Relaxed structures: MoGeC2

Films of MoGeC2 with (11-20) faces were cut to different thicknesses. Each has the bulk's composition, and bare surfaces. Indices refer to the conventional cell of the ordered crystal (P3m1). The in-plane lattice was held at the bulk's, and all atoms relaxed.

The (11-20) surface of MoGeC2 (P3m1), 4.8 Å film, relaxed in PBEsol:
24
Lattice="11.1423 0 0 0 5.5217 0 0 0 16.1873" pbc="T T F"
C 5.491 0.651 6.458
Ge 3.584 0.837 6.513
C 10.848 1.837 6.506
C 2.675 2.566 6.574
C 8.244 4.24 6.607
Ge 6.332 4.46 6.587
Mo 9.451 0.361 6.835
Mo 0.91 3.317 6.822
Mo 0.779 0.898 8.094
C 8.218 1.353 8.094
Ge 6.192 1.539 8.094
Mo 9.223 3.314 8.094
C 5.534 3.42 8.094
Ge 3.53 3.558 8.094
C 10.755 4.728 8.094
C 2.696 5.387 8.094
Mo 9.451 0.361 9.353
Mo 0.91 3.317 9.365
C 2.675 2.566 9.613
C 8.244 4.24 9.581
Ge 6.332 4.46 9.601
C 5.491 0.651 9.729
Ge 3.584 0.837 9.674
C 10.848 1.837 9.681

The (11-20) surface of MoGeC2 (P3m1), 6.4 Å film, relaxed in PBEsol:
32
Lattice="11.1423 0 0 0 5.5217 0 0 0 17.7809" pbc="T T F"
C 11.04 0.978 6.211
C 5.558 0.897 6.422
Mo 0.854 2.594 6.512
C 2.749 2.551 6.634
C 8.207 4.552 6.616
Ge 3.699 0.93 6.717
Ge 6.333 4.723 6.729
Mo 9.17 0.702 6.797
C 0.157 3.704 7.909
Mo 0.469 0.157 8.047
Ge 6.219 1.877 7.989
C 8.211 2.004 7.962
C 2.691 5.451 8.033
Ge 3.438 3.653 8.112
C 5.473 3.673 8.113
Mo 9.255 3.889 8.244
Mo 9.255 1.128 9.537
Ge 3.438 0.892 9.669
C 5.473 0.912 9.668
C 2.691 2.69 9.748
Mo 0.469 2.917 9.734
Ge 6.219 4.637 9.792
C 8.211 4.764 9.819
C 0.157 0.943 9.872
Mo 9.17 3.463 10.984
Ge 6.333 1.962 11.052
Ge 3.699 3.691 11.064
C 2.749 5.312 11.147
C 8.207 1.791 11.165
Mo 0.854 5.355 11.269
C 5.558 3.658 11.358
C 11.04 3.739 11.57

The (11-20) surface of MoGeC2 (P3m1), 8.0 Å film, relaxed in PBEsol:
40
Lattice="11.1423 0 0 0 5.5217 0 0 0 19.3746" pbc="T T F"
C 11.037 1.002 6.265
C 5.56 0.894 6.421
Mo 0.837 2.616 6.518
C 2.739 2.579 6.597
C 8.181 4.523 6.577
Ge 6.309 4.691 6.639
Ge 3.702 0.961 6.708
Mo 9.183 0.676 6.891
C 0.065 3.682 7.93
Ge 6.236 1.822 8.038
Ge 3.492 3.662 8.047
Mo 0.45 0.142 8.078
C 8.234 1.947 8.098
C 5.481 3.635 8.055
C 2.714 5.464 8.057
Mo 9.169 3.831 8.15
Mo 9.293 0.807 9.687
Ge 3.489 0.869 9.687
C 5.526 0.916 9.687
C 0.162 1.253 9.687
C 2.881 2.733 9.687
Mo 0.876 3.074 9.687
Ge 6.137 4.585 9.687
C 8.091 4.58 9.687
Mo 9.169 3.831 11.224
Mo 0.45 0.142 11.297
Ge 6.236 1.822 11.337
C 8.234 1.947 11.276
C 5.481 3.635 11.32
Ge 3.492 3.662 11.328
C 2.714 5.464 11.318
C 0.065 3.682 11.444
Mo 9.183 0.676 12.484
Ge 3.702 0.961 12.666
Ge 6.309 4.691 12.735
C 2.739 2.579 12.777
C 8.181 4.523 12.797
Mo 0.837 2.616 12.857
C 5.56 0.894 12.954
C 11.037 1.002 13.11
